Crystal record: Mo2Al (I4/mcm)

This crystal was derived from Nb2Al (I4/mcm) by replacing Nb by Mo.

Method
Structure relaxed by r2SCAN in our DFT code. Relaxed separately: the hybrid HSE06 (our DFT code).

Computing times, on virtual CPUs of a shared AMD EPYC server
Method | k-points | One run
r2SCAN (our DFT code) | 9×9×9 | 42 s on 1 CPU
r2SCAN+rVV10 (VASP) | 9×9×9 | not given
HSE06 (our DFT code) | 7×7×7 | 30 s on 4 CPUs
One run is the wall time to compute the 6-atom cell from scratch, at fixed geometry with those k-points, plus any analysis of its bands, orbitals and charges, which differs between methods.

The plasma energy is the unscreened one, from the bands' slopes on the Fermi surface, which was sampled on a fine grid of its own, and not on the k-mesh. It is not the plasmon's energy, which is shifted by transitions between bands. Among metals that have been measured, Drude fits to optical data mostly come within 10% of such values for simple and noble metals. They are up to about 40% lower for transition metals and their compounds, and lower still for strongly correlated ones. The mean over directions is a root mean square, and can be far from the value in any one direction: here the values in the basal plane and along c differ by a factor of up to 1.6. The resistivity is only the part that phonons cause in a perfect, ordered crystal, by the Boltzmann equation with harmonic phonons and no thermal expansion. In tests, half of 74 compounds measured 1.1 to 2 times r2SCAN's value, or 1.2 to 2.1 times PBEsol's, in part from their defects. A quarter measured more, carbides often several times as much, and a few about a third less than was computed. With a mean free path under about 3 nm a real metal's resistivity begins to saturate. That is left out, and may be why PBEsol puts titanium's and vanadium's about 25% high. Vanadium's is 60% high in r2SCAN, which makes its coupling too strong. The mean over directions is the inverse of the mean conductivity, and is near a polycrystal's value. HSE06 tends to make a metal's bands too wide and its moments too large, so a GGA is often nearer to measurement.

Structure
The crystal is tetragonal (I4/mcm). Its primitive cell in fractional coordinates:
a, b, c = 4.96, 4.96, 4.96 Å; α, β, γ = 104.94°, 104.94°, 118.96°
Al 0.25 0.25 0
Al 0.75 0.75 0
Mo 0.6506 0.1506 0.8011
Mo 0.3494 0.8494 0.1989
Mo 0.1506 0.3494 0.5
Mo 0.8494 0.6506 0.5

Properties
Method | Formation energy (eV/atom) | Volume per atom (Å³) | Resistivity from phonons at 300 K (mean over directions), in μΩ cm | Drude plasma energy (mean over directions), in eV
r2SCAN | 0.036 | 15.33 | 60.6 | 3.87
HSE06 | 0.088 | 15.10 | n/a | n/a

It has no band gap in r2SCAN, and the states at the Fermi level are mainly Mo d. It has none in HSE06 either.

Stability
At 0 K, r2SCAN finds no imaginary vibration in a supercell of 48 atoms. In r2SCAN it is unstable against its elements.